Relaxed structures: V3Si

The amount of Pb in V3Si was varied, by putting it in place of one Si atom in cells of 32 and 16 atoms. In each cell the atoms and the lattice relaxed.

V3Si (Pm-3n), relaxed in vdW-DF-cx (VASP):
{"group": "Pm-3n", "cell": {"a": 4.664}, "sites": [["Si", "2a", 0, 0, 0], ["V", "6c", 0, 0.5, 0.25]]}

V3Si (Pm-3n), relaxed in HSEsol (our DFT code):
{"group": "Pm-3n", "cell": {"a": 4.626}, "sites": [["Si", "2a", 0, 0, 0], ["V", "6c", 0, 0.5, 0.25]]}

Pb substituting for Si in V3Si (Pm-3n), 12.5% Pb, relaxed in r2SCAN (our DFT code):
{"group": "Im-3", "cell": {"a": 9.44}, "sites": [["Pb", "2a", 0, 0, 0], ["Si", "6b", 0, 0, 0.5], ["Si", "8c", 0.25, 0.25, 0.25], ["V", "24g", 0, 0.1281, 0.2636], ["V", "24g", 0, 0.3737, 0.2486]]}

Pb substituting for Si in V3Si (Pm-3n), 12.5% Pb, relaxed in PBEsol (our DFT code):
{"group": "Im-3", "cell": {"a": 9.382}, "sites": [["Pb", "2a", 0, 0, 0], ["Si", "6b", 0, 0, 0.5], ["Si", "8c", 0.25, 0.25, 0.25], ["V", "24g", 0, 0.1289, 0.2628], ["V", "24g", 0, 0.3732, 0.2489]]}

Pb substituting for Si in V3Si (Pm-3n), 12.5% Pb, relaxed in r2SCAN+SOC (our DFT code):
{"group": "Im-3", "cell": {"a": 9.438}, "sites": [["Pb", "2a", 0, 0, 0], ["Si", "6b", 0, 0, 0.5], ["Si", "8c", 0.25, 0.25, 0.25], ["V", "24g", 0, 0.1279, 0.2638], ["V", "24g", 0, 0.3738, 0.2483]]}

Pb substituting for Si in V3Si (Pm-3n), 12.5% Pb, relaxed in HSEsol (our DFT code):
{"group": "Im-3", "cell": {"a": 9.335}, "sites": [["Pb", "2a", 0, 0, 0], ["Si", "6b", 0, 0, 0.5], ["Si", "8c", 0.25, 0.25, 0.25], ["V", "24g", 0, 0.1259, 0.2654], ["V", "24g", 0, 0.3729, 0.2473]]}

Pb substituting for Si in V3Si (Pm-3n), 12.5% Pb, relaxed in HSE06 (our DFT code):
{"group": "Im-3", "cell": {"a": 9.408}, "sites": [["Pb", "2a", 0, 0, 0], ["Si", "6b", 0, 0, 0.5], ["Si", "8c", 0.25, 0.25, 0.25], ["V", "24g", 0, 0.1257, 0.2661], ["V", "24g", 0, 0.3731, 0.2472]]}

Pb substituting for Si in V3Si (Pm-3n), 25% Pb, relaxed in r2SCAN (our DFT code):
{"group": "Fm-3", "cell": {"a": 9.523}, "sites": [["Pb", "4a", 0, 0, 0], ["Si", "4b", 0, 0, 0.5], ["Si", "8c", 0.25, 0.25, 0.25], ["V", "48h", 0, 0.1281, 0.262]]}

Pb substituting for Si in V3Si (Pm-3n), 25% Pb, relaxed in PBEsol (our DFT code):
{"group": "Fm-3", "cell": {"a": 9.464}, "sites": [["Pb", "4a", 0, 0, 0], ["Si", "4b", 0, 0, 0.5], ["Si", "8c", 0.25, 0.25, 0.25], ["V", "48h", 0, 0.129, 0.2617]]}

Pb substituting for Si in V3Si (Pm-3n), 25% Pb, relaxed in vdW-DF-cx (VASP):
{"group": "Fm-3", "cell": {"a": 9.491}, "sites": [["Pb", "4a", 0, 0, 0], ["Si", "4b", 0, 0, 0.5], ["Si", "8c", 0.25, 0.25, 0.25], ["V", "48h", 0, 0.1287, 0.2617]]}

Pb substituting for Si in V3Si (Pm-3n), 25% Pb, relaxed in r2SCAN+SOC (our DFT code):
{"group": "Fm-3", "cell": {"a": 9.52}, "sites": [["Pb", "4a", 0, 0, 0], ["Si", "4b", 0, 0, 0.5], ["Si", "8c", 0.25, 0.25, 0.25], ["V", "48h", 0, 0.1278, 0.2621]]}

Pb substituting for Si in V3Si (Pm-3n), 25% Pb, relaxed in HSEsol (our DFT code):
{"group": "Fm-3", "cell": {"a": 9.412}, "sites": [["Pb", "4a", 0, 0, 0], ["Si", "4b", 0, 0, 0.5], ["Si", "8c", 0.25, 0.25, 0.25], ["V", "48h", 0, 0.1266, 0.2622]]}

Pb substituting for Si in V3Si (Pm-3n), 25% Pb, relaxed in HSE06 (our DFT code):
{"group": "Fm-3", "cell": {"a": 9.484}, "sites": [["Pb", "4a", 0, 0, 0], ["Si", "4b", 0, 0, 0.5], ["Si", "8c", 0.25, 0.25, 0.25], ["V", "48h", 0, 0.1264, 0.2624]]}
